Relaxed structures: SbNbAs2Cl2

In SbNbAs2Cl2, every Nb atom was replaced by V or Ta. Each began in the structure of SbNbAs2Cl2, and the atoms and the lattice relaxed within its symmetry.

SbVAs2Cl2 (P3m1), held on the lattice of SbNbAs2Cl2, spin-polarized, relaxed in PBE+D3(BJ) (VASP):
{"group": "P3m1", "cell": {"a": 3.497, "c": 12.771}, "sites": [["As", "1a", 0, 0, 0.3925], ["As", "1c", "2/3", "1/3", 0.8774], ["Cl", "1a", 0, 0, 0.0798], ["Cl", "1c", "2/3", "1/3", 0.6403], ["Sb", "1c", "2/3", "1/3", 0.2492], ["V", "1a", 0, 0, 0.7608]]}
